Relaxed structures: ScPdNiGa

One point defect at a time was put into ScPdNiGa: Sc-on-Pd antisite; Ni-on-Pd antisite. The perfect cell has 32 atoms. Its lattice was held, and the atoms relaxed.

ScPdNiGa (F-43m), relaxed in r2SCAN+rVV10:
{"group": "F-43m", "cell": {"a": 6.156}, "sites": [["Ga", "4b", 0, 0, 0.5], ["Ni", "4d", 0.25, 0.25, 0.75], ["Pd", "4c", 0.25, 0.25, 0.25], ["Sc", "4a", 0, 0, 0]]}

A neutral Sc-on-Pd antisite in ScPdNiGa (F-43m), 32-atom cell, relaxed in r2SCAN:
{"group": "F-43m", "cell": {"a": 12.358}, "sites": [["Ga", "16e", 0.1239, 0.1239, 0.3761], ["Ga", "16e", 0.1287, 0.1287, 0.8713], ["Ni", "4c", 0.25, 0.25, 0.25], ["Ni", "4d", 0.25, 0.25, 0.75], ["Ni", "24f", 0, 0, 0.2431], ["Pd", "4b", 0, 0, 0.5], ["Pd", "24g", 0, 0.25, 0.25], ["Sc", "4a", 0, 0, 0], ["Sc", "16e", 0.1244, 0.1244, 0.6244], ["Sc", "16e", 0.1296, 0.1296, 0.1296]]}

A neutral Sc-on-Pd antisite in ScPdNiGa (F-43m), 32-atom cell, relaxed in PBEsol:
{"group": "F-43m", "cell": {"a": 12.286}, "sites": [["Ga", "16e", 0.124, 0.124, 0.376], ["Ga", "16e", 0.1287, 0.1287, 0.8713], ["Ni", "4c", 0.25, 0.25, 0.25], ["Ni", "4d", 0.25, 0.25, 0.75], ["Ni", "24f", 0, 0, 0.244], ["Pd", "4b", 0, 0, 0.5], ["Pd", "24g", 0.0001, 0.25, 0.25], ["Sc", "4a", 0, 0, 0], ["Sc", "16e", 0.1244, 0.1244, 0.6244], ["Sc", "16e", 0.1292, 0.1292, 0.1292]]}

A neutral Sc-on-Pd antisite in ScPdNiGa (F-43m), 32-atom cell, relaxed in r2SCAN+rVV10:
{"group": "F-43m", "cell": {"a": 12.312}, "sites": [["Ga", "16e", 0.1239, 0.1239, 0.3761], ["Ga", "16e", 0.1287, 0.1287, 0.8713], ["Ni", "4c", 0.25, 0.25, 0.25], ["Ni", "4d", 0.25, 0.25, 0.75], ["Ni", "24f", 0, 0, 0.2436], ["Pd", "4b", 0, 0, 0.5], ["Pd", "24g", 0.0002, 0.25, 0.25], ["Sc", "4a", 0, 0, 0], ["Sc", "16e", 0.1245, 0.1245, 0.6245], ["Sc", "16e", 0.1293, 0.1293, 0.1293]]}

A neutral Ni-on-Pd antisite in ScPdNiGa (F-43m), 32-atom cell, relaxed in r2SCAN:
{"group": "F-43m", "cell": {"a": 12.358}, "sites": [["Ga", "16e", 0.1214, 0.1214, 0.8786], ["Ga", "16e", 0.1254, 0.1254, 0.3746], ["Ni", "4a", 0, 0, 0], ["Ni", "4c", 0.25, 0.25, 0.25], ["Ni", "4d", 0.25, 0.25, 0.75], ["Ni", "24f", 0, 0, 0.2497], ["Pd", "4b", 0, 0, 0.5], ["Pd", "24g", 0.0002, 0.25, 0.75], ["Sc", "16e", 0.1226, 0.1226, 0.1226], ["Sc", "16e", 0.1255, 0.1255, 0.6254]]}

A neutral Ni-on-Pd antisite in ScPdNiGa (F-43m), 32-atom cell, relaxed in PBEsol:
{"group": "F-43m", "cell": {"a": 12.286}, "sites": [["Ga", "16e", 0.1216, 0.1216, 0.8784], ["Ga", "16e", 0.1255, 0.1255, 0.3745], ["Ni", "4a", 0, 0, 0], ["Ni", "4c", 0.25, 0.25, 0.25], ["Ni", "4d", 0.25, 0.25, 0.75], ["Ni", "24f", 0, 0, 0.2502], ["Pd", "4b", 0, 0, 0.5], ["Pd", "24g", 0.0001, 0.25, 0.75], ["Sc", "16e", 0.1225, 0.1225, 0.1225], ["Sc", "16e", 0.1254, 0.1254, 0.6254]]}

A neutral Ni-on-Pd antisite in ScPdNiGa (F-43m), 32-atom cell, relaxed in r2SCAN+rVV10:
{"group": "F-43m", "cell": {"a": 12.312}, "sites": [["Ga", "16e", 0.1214, 0.1214, 0.8786], ["Ga", "16e", 0.1255, 0.1255, 0.3745], ["Ni", "4a", 0, 0, 0], ["Ni", "4c", 0.25, 0.25, 0.25], ["Ni", "4d", 0.25, 0.25, 0.75], ["Ni", "24f", 0, 0, 0.2498], ["Pd", "4b", 0, 0, 0.5], ["Pd", "24g", 0.0001, 0.25, 0.75], ["Sc", "16e", 0.1226, 0.1226, 0.1226], ["Sc", "16e", 0.1254, 0.1254, 0.6254]]}
